RhCo3 (Pmm2)

The starting structure is that of Co (P6_3/mmc), with 1/4 of the Co replaced by Rh in one ordered arrangement.

How was it computed?
PBE: plane-wave DFT (VASP), gave the structure
MACE-MPA-0: machine-learned potential, relaxed for itself

Computing times, on virtual CPUs of a shared server
Method | k-points | One run
PBE (VASP) | 14×9×8 | 4.4 min on 1 CPU
MACE-MPA-0 | n/a | under 1 s on 1 CPU
One run is the wall time to compute the 4-atom cell from scratch, at fixed geometry with those k-points, plus any analysis of its bands, orbitals and charges, which differs between methods.

The density of states is a broadened average over interpolated bands, and can be 20% or more from the value at the Fermi level itself. The Fermi velocity is from interpolated bands, which at times puts it 10 to 20% too low. The spins were started parallel, and another order may lie lower. The k-mesh alone can make changes of about 3% in the density of states, so its trend here is hardly resolved.

What does the calculation predict?
Property | Method and value
Formation energy (eV/atom) | PBE gives 0.033, MACE-MPA-0 gives 0.032
Spin moment per atom (μB) | PBE gives 1.42
Volume per atom (Å³) | PBE gives 11.85, MACE-MPA-0 gives 11.92
Bulk modulus (GPa) | MACE-MPA-0 gives 210
Density of states at E_F (states/eV per atom) | PBE gives 1.06
Mean Fermi velocity (10⁵ m/s) | PBE gives 2.9

It has no band gap in PBE, and the states at the Fermi level are mainly Co d and Rh d.

What is known of its stability?
At 0 K, MACE-MPA-0 finds no imaginary vibration in a supercell of 64 atoms. In PBE it is unstable against its elements.

Where are the atoms?
data_RhCo3
_symmetry_space_group_name_H-M 'Pmm2'
_symmetry_Int_Tables_number 25
_cell_length_a 2.599
_cell_length_b 4.12
_cell_length_c 4.429
_cell_angle_alpha 90
_cell_angle_beta 90
_cell_angle_gamma 90
loop_
_atom_site_label
_atom_site_fract_x
_atom_site_fract_y
_atom_site_fract_z
Co1 0.5 0.5 0.6594
Co2 0 0.5 0.1783
Co3 0.5 0 0.3314
Rh1 0 0 0.8308